Relaxed structures: Mo3Se4

The amount of Te in Mo3Se4 was varied, by putting it in place of one Se atom (3-fold site) in cells of 56, 28 and 14 atoms. In each cell the atoms and the lattice relaxed.

Mo3Se4 (R-3), relaxed in LDA (GPAW):
{"group": "R-3", "cell": {"a": 9.36, "c": 11.066}, "sites": [["Mo", "18f", 0.0198, 0.173, 0.3931], ["Se", "6c", 0, 0, 0.2128], ["Se", "18f", 0.003, 0.3748, 0.2476]]}

Mo3Se4 (R-3), relaxed in r2SCAN+D3(BJ)-ATM (our DFT code):
{"group": "R-3", "cell": {"a": 9.605, "c": 11.282}, "sites": [["Mo", "18f", 0.0167, 0.1667, 0.3972], ["Se", "6c", 0, 0, 0.2174], ["Se", "18f", 0.0072, 0.3742, 0.2487]]}

Te substituting for Se (3-fold site) in Mo3Se4 (R-3), 3.12% Te, relaxed in r2SCAN (our DFT code):
{"group": "R3", "cell": {"a": 19.484, "c": 11.33}, "sites": [["Mo", "9b", 0.0054, 0.4248, 0.6], ["Mo", "9b", 0.0073, 0.9247, 0.6021], ["Mo", "9b", 0.0739, 0.5818, 0.6015], ["Mo", "9b", 0.0806, 0.5067, 0.3977], ["Mo", "9b", 0.0816, 0.0069, 0.3993], ["Mo", "9b", 0.0928, 0.7511, 0.7318], ["Mo", "9b", 0.1605, 0.4096, 0.7309], ["Mo", "9b", 0.1742, 0.7581, 0.9337], ["Se", "3a", 0, 0, 0.2201], ["Se", "9b", 0.0069, 0.8191, 0.7508], ["Se", "9b", 0.007, 0.3199, 0.7492], ["Se", "9b", 0.0145, 0.854, 0.4178], ["Se", "9b", 0.0208, 0.6728, 0.9166], ["Se", "9b", 0.0219, 0.1741, 0.9149], ["Se", "9b", 0.153, 0.4806, 0.9151], ["Se", "9b", 0.1604, 0.0145, 0.5832], ["Se", "9b", 0.1666, 0.8331, 0.1131], ["Se", "9b", 0.1668, 0.3347, 0.5521], ["Se", "9b", 0.1716, 0.1513, 0.0829], ["Te", "3a", 0, 0, 0.8019]]}

Te substituting for Se (3-fold site) in Mo3Se4 (R-3), 3.12% Te, relaxed in PBEsol (our DFT code):
{"group": "R3", "cell": {"a": 19.005, "c": 11.154}, "sites": [["Mo", "9b", 0.0103, 0.0855, 0.6056], ["Mo", "9b", 0.0107, 0.5854, 0.6032], ["Mo", "9b", 0.0769, 0.4924, 0.6053], ["Mo", "9b", 0.0863, 0.0759, 0.3934], ["Mo", "9b", 0.088, 0.5776, 0.3944], ["Mo", "9b", 0.0908, 0.3411, 0.731], ["Mo", "9b", 0.1577, 0.7497, 0.729], ["Mo", "9b", 0.1763, 0.4192, 0.9412], ["Se", "3a", 0, 0, 0.7858], ["Se", "9b", 0.0024, 0.6888, 0.7491], ["Se", "9b", 0.0024, 0.1863, 0.7524], ["Se", "9b", 0.0027, 0.502, 0.2157], ["Se", "9b", 0.0192, 0.8519, 0.9156], ["Se", "9b", 0.0201, 0.1642, 0.4185], ["Se", "9b", 0.0216, 0.3516, 0.9175], ["Se", "9b", 0.1488, 0.6703, 0.915], ["Se", "9b", 0.1645, 0.1443, 0.5806], ["Se", "9b", 0.1665, 0.334, 0.1191], ["Se", "9b", 0.1701, 0.0206, 0.0872], ["Te", "3a", 0, 0, 0.1925]]}

Te substituting for Se (3-fold site) in Mo3Se4 (R-3), 3.12% Te, relaxed in r2SCAN+D3(BJ)-ATM (our DFT code):
{"group": "R3", "cell": {"a": 19.301, "c": 11.217}, "sites": [["Mo", "9b", 0.0061, 0.4246, 0.6015], ["Mo", "9b", 0.0083, 0.9246, 0.6039], ["Mo", "9b", 0.0739, 0.5833, 0.6037], ["Mo", "9b", 0.0816, 0.5078, 0.3957], ["Mo", "9b", 0.0829, 0.0081, 0.3977], ["Mo", "9b", 0.0927, 0.7499, 0.7306], ["Mo", "9b", 0.1594, 0.41, 0.7285], ["Mo", "9b", 0.1755, 0.758, 0.9352], ["Se", "3a", 0, 0, 0.2169], ["Se", "9b", 0.0052, 0.8171, 0.7515], ["Se", "9b", 0.0052, 0.3181, 0.7491], ["Se", "9b", 0.0167, 0.8542, 0.418], ["Se", "9b", 0.0211, 0.6708, 0.9174], ["Se", "9b", 0.0227, 0.1727, 0.9147], ["Se", "9b", 0.151, 0.4808, 0.9144], ["Se", "9b", 0.1623, 0.0166, 0.5832], ["Se", "9b", 0.166, 0.8327, 0.1166], ["Se", "9b", 0.1669, 0.3352, 0.5483], ["Se", "9b", 0.1694, 0.1486, 0.0826], ["Te", "3a", 0, 0, 0.8057]]}

Te substituting for Se (3-fold site) in Mo3Se4 (R-3), 6.25% Te, relaxed in r2SCAN (our DFT code):
{"group": "R3", "cell": {"a": 9.828, "c": 22.567}, "sites": [["Mo", "9b", 0.0139, 0.8518, 0.2997], ["Mo", "9b", 0.0147, 0.8511, 0.7999], ["Mo", "9b", 0.1619, 0.014, 0.6994], ["Mo", "9b", 0.162, 0.0143, 0.1993], ["Se", "3a", 0, 0, 0.1092], ["Se", "3a", 0, 0, 0.3898], ["Se", "3a", 0, 0, 0.6093], ["Se", "9b", 0.0148, 0.6374, 0.3739], ["Se", "9b", 0.0151, 0.6382, 0.8741], ["Se", "9b", 0.0443, 0.3489, 0.9588], ["Se", "9b", 0.0444, 0.3485, 0.4587], ["Te", "3a", 0, 0, 0.9003]]}

Te substituting for Se (3-fold site) in Mo3Se4 (R-3), 6.25% Te, relaxed in PBEsol (our DFT code):
{"group": "R3", "cell": {"a": 9.513, "c": 22.255}, "sites": [["Mo", "9b", 0.018, 0.8476, 0.3025], ["Mo", "9b", 0.0193, 0.8472, 0.8024], ["Mo", "9b", 0.1707, 0.0192, 0.1967], ["Mo", "9b", 0.1709, 0.0193, 0.6968], ["Se", "3a", 0, 0, 0.1064], ["Se", "3a", 0, 0, 0.3927], ["Se", "3a", 0, 0, 0.6066], ["Se", "9b", 0.0049, 0.6286, 0.3753], ["Se", "9b", 0.0057, 0.6297, 0.8755], ["Se", "9b", 0.0427, 0.3398, 0.9572], ["Se", "9b", 0.0433, 0.3394, 0.4573], ["Te", "3a", 0, 0, 0.903]]}

Te substituting for Se (3-fold site) in Mo3Se4 (R-3), 6.25% Te, relaxed in r2SCAN+D3(BJ)-ATM (our DFT code):
{"group": "R3", "cell": {"a": 9.688, "c": 22.422}, "sites": [["Mo", "9b", 0.0161, 0.8512, 0.3008], ["Mo", "9b", 0.0169, 0.8502, 0.8009], ["Mo", "9b", 0.1649, 0.0165, 0.6984], ["Mo", "9b", 0.165, 0.0165, 0.1982], ["Se", "3a", 0, 0, 0.1077], ["Se", "3a", 0, 0, 0.3915], ["Se", "3a", 0, 0, 0.6078], ["Se", "9b", 0.0089, 0.6328, 0.3745], ["Se", "9b", 0.0097, 0.6342, 0.8749], ["Se", "9b", 0.0429, 0.3436, 0.958], ["Se", "9b", 0.0431, 0.343, 0.4579], ["Te", "3a", 0, 0, 0.9017]]}

Te substituting for Se (3-fold site) in Mo3Se4 (R-3), 12.5% Te, relaxed in r2SCAN (our DFT code):
{"group": "R3", "cell": {"a": 9.847, "c": 11.246}, "sites": [["Mo", "9b", 0.0141, 0.1632, 0.4005], ["Mo", "9b", 0.1613, 0.1474, 0.6027], ["Se", "3a", 0, 0, 0.7835], ["Se", "9b", 0.0154, 0.3769, 0.2525], ["Se", "9b", 0.0448, 0.6952, 0.0834], ["Te", "3a", 0, 0, 0.1992]]}

Te substituting for Se (3-fold site) in Mo3Se4 (R-3), 12.5% Te, relaxed in PBEsol (our DFT code):
{"group": "R3", "cell": {"a": 9.577, "c": 11.079}, "sites": [["Mo", "9b", 0.0182, 0.1703, 0.3962], ["Mo", "9b", 0.169, 0.1501, 0.607], ["Se", "3a", 0, 0, 0.7888], ["Se", "9b", 0.0068, 0.3771, 0.2506], ["Se", "9b", 0.0445, 0.7026, 0.0853], ["Te", "3a", 0, 0, 0.1939]]}

Te substituting for Se (3-fold site) in Mo3Se4 (R-3), 12.5% Te, relaxed in LDA (GPAW):
{"group": "R3", "cell": {"a": 9.484, "c": 10.92}, "sites": [["Mo", "9b", 0.0182, 0.1714, 0.394], ["Mo", "9b", 0.1707, 0.1512, 0.6089], ["Se", "3a", 0, 0, 0.7921], ["Se", "9b", 0.0064, 0.3778, 0.2506], ["Se", "9b", 0.0446, 0.7029, 0.0855], ["Te", "3a", 0, 0, 0.1908]]}

Te substituting for Se (3-fold site) in Mo3Se4 (R-3), 12.5% Te, relaxed in r2SCAN+D3(BJ)-ATM (our DFT code):
{"group": "R3", "cell": {"a": 9.739, "c": 11.153}, "sites": [["Mo", "9b", 0.0157, 0.1654, 0.3987], ["Mo", "9b", 0.1637, 0.1479, 0.6045], ["Se", "3a", 0, 0, 0.7868], ["Se", "9b", 0.011, 0.3764, 0.2516], ["Se", "9b", 0.0441, 0.6984, 0.0843], ["Te", "3a", 0, 0, 0.1958]]}
